Relaxed structures: PtNi

Films of PtNi with (110) faces were cut to different thicknesses. Each has the bulk's composition, and bare surfaces. The in-plane lattice was held at the bulk's, and all atoms relaxed.

The (110) surface of PtNi (P4/mmm), 3.8 Å film, relaxed in PBEsol (VASP):
4
Lattice="3.546 0 0 0 3.7904 0 0 0 14.8952" pbc="T T F"
Pt 1.773 0 6.532
Ni 0 1.895 6.582
Ni 0 0 8.313
Pt 1.773 1.895 8.363

The (110) surface of PtNi (P4/mmm), 5.7 Å film, relaxed in PBEsol (VASP):
6
Lattice="3.546 0 0 0 3.7904 0 0 0 16.7904" pbc="T T F"
Pt 1.773 0 6.532
Ni 0 1.895 6.594
Ni 0 0 8.395
Pt 1.773 1.895 8.395
Ni 0 1.895 10.197
Pt 1.773 0 10.259

The (110) surface of PtNi (P4/mmm), 7.6 Å film, relaxed in PBEsol (VASP):
8
Lattice="3.546 0 0 0 3.7904 0 0 0 18.6855" pbc="T T F"
Pt 1.773 0 6.536
Ni 0 1.895 6.599
Ni 0 0 8.404
Pt 1.773 1.895 8.402
Pt 1.773 0 10.284
Ni 0 1.895 10.282
Ni 0 0 12.086
Pt 1.773 1.895 12.15

The (110) surface of PtNi (P4/mmm), 9.5 Å film, relaxed in PBEsol (VASP):
10
Lattice="3.546 0 0 0 3.7904 0 0 0 20.5807" pbc="T T F"
Pt 1.773 0 6.528
Ni 0 1.895 6.592
Ni 0 0 8.392
Pt 1.773 1.895 8.406
Pt 1.773 0 10.29
Ni 0 1.895 10.29
Ni 0 0 12.189
Pt 1.773 1.895 12.175
Ni 0 1.895 13.988
Pt 1.773 0 14.053
